Mg2SnZn9O12 (P31m)

This crystal was modelled from MgZn3O4 (P3m1; itself made from ZnO by substitution) by replacing 33.3% of the Mg by Sn in an ordered pattern.

We optimised the atoms and lattice with plane-wave PBEsol in VASP, keeping the symmetry. We then ran the hybrid HSE06@PBE (GPAW) on the result. For comparison we relaxed it with the machine-learned potential MACE-MPA-0.

Computing times, on virtual CPUs of a shared server
Method | k-points | One run
PBEsol (VASP) | 5×5×2 | not given
r2SCAN (VASP) | 5×5×2 | not given
HSE06@PBE (GPAW) | 3×3×1 | 6.4 min on 8 CPUs
MACE-MPA-0 | n/a | 1 s on 1 CPU
One run is the wall time to compute the 24-atom cell from scratch, at fixed geometry with those k-points, plus any analysis of its bands, orbitals and charges, which differs between methods.

The HSE06@PBE k-mesh misses a band edge, which was reached by a step of 0.61 eV along the PBEsol bands.

The crystal is trigonal, P31m (No. 157), with a = 5.676 Å, c = 10.606 Å. Its sites are O 1a (0, 0, 0.5690), 2b (1/3, 2/3, 0.5601), 3c (0, 0.6571, 0.8055), 1a (0, 0, 0.0103), 2b (1/3, 2/3, 0.0654), 3c (0, 0.6520, 0.3205); Sn 1a (0, 0, 0.2350); Mg 2b (1/3, 2/3, 0.2554); Zn 1a (0, 0, 0.7634), 2b (1/3, 2/3, 0.7468), 3c (0, 0.6533, 0.9927), 3c (0, 0.6698, 0.5096).

Property | PBEsol | HSE06@PBE | MACE-MPA-0
Band gap (eV) | 0.38 | 1.16 | n/a
Formation energy (eV/atom) | −1.627 | n/a | −1.697
Volume per atom (Å³) | 12.33 | n/a | 12.87
Bulk modulus (GPa) | n/a | n/a | 113

In PBEsol the gap is indirect; the valence edge is mainly O p and Sn s; the conduction edge is mainly Zn s and O s.

At 0 K, MACE-MPA-0 finds no imaginary vibration at the zone centre. Its PBEsol energy of mixing from MgZn3O4 and SnZn3O4 in the P3m1 structure is +12 meV/atom.